Computed properties of Hg3BeSeTe3 (Pmm2)

Hg3BeSeTe3 was built from Hg3ZnSeTe3 (Pmm2; itself made from HgTe by substitution) by replacing Zn by Be.

r2SCAN: meta-GGA DFT (our DFT code), gave the structure
G0W0@r2SCAN: many-body GW (VASP), at the r2SCAN geometry
PBEsol: plane-wave DFT (our DFT code), relaxed for itself

Computing times, on virtual CPUs of a shared AMD EPYC server
Method | k-points | One run
r2SCAN (our DFT code) | 5×3×4 | 77 s on 1 CPU
PBEsol (our DFT code) | 5×3×4 | 40 s on 1 CPU
r2SCAN+SOC (our DFT code) | 5×3×4 | 87 s on 2 CPUs
MN15 (VASP) | 3×2×2 | not given
HSE06 (VASP) | 4×2×3 | not given
G0W0@r2SCAN (VASP) | 4×2×3 | not given
evGW0@r2SCAN (VASP) | 3×2×2 | not given
One run is the wall time to compute the 8-atom cell from scratch, at fixed geometry with those k-points, plus any analysis of its bands, orbitals and charges, which differs between methods. Semilocal runs correct the energies, forces and stresses of HSE06 (VASP) for a coarse k-mesh, and a single run's time leaves them out.

The G0W0@r2SCAN gap is rough, as its basis and k-mesh aren't fully converged. Spin-orbit coupling is left out of the properties listed below, though the crystal holds Hg and Te.

Orthorhombic, Pmm2 (No. 25), with a = 4.389 Å, b = 8.773 Å, c = 6.309 Å
Be 1c (1/2, 0, 0.514)
Se 1b (0, 1/2, 0.229)
Te 2h (1/2, 0.232, 0.728), 1a (0, 0, 0.309)
Hg 2g (0, 0.238, 0.009), 1d (1/2, 1/2, 0.475)

Be has 4 Te at 2.44 to 2.55 Å.

Property | Method and value
Band gap (eV) | r2SCAN gives 0.16, G0W0@r2SCAN gives 0.51, PBEsol gives 0.00
Formation energy (eV/atom) | r2SCAN gives −0.255, PBEsol gives −0.189
Volume per atom (Å³) | r2SCAN gives 30.36, PBEsol gives 29.56
Bulk modulus (GPa) | PBEsol gives 48
Shear modulus (GPa) | PBEsol gives 18
Debye temperature from elasticity (K) | PBEsol gives 165

The r2SCAN gap is so narrow that the bands may be crossed or inverted. The self-consistent evGW0@r2SCAN in the program VASP gives a band gap of 0.53 eV. MN15 typically makes a semiconductor's gap 1.1 eV too wide. The hybrid MN15 in the program VASP disagrees on the band gap, giving 1.68 eV.

At 0 K, r2SCAN finds no imaginary vibration at the zone centre.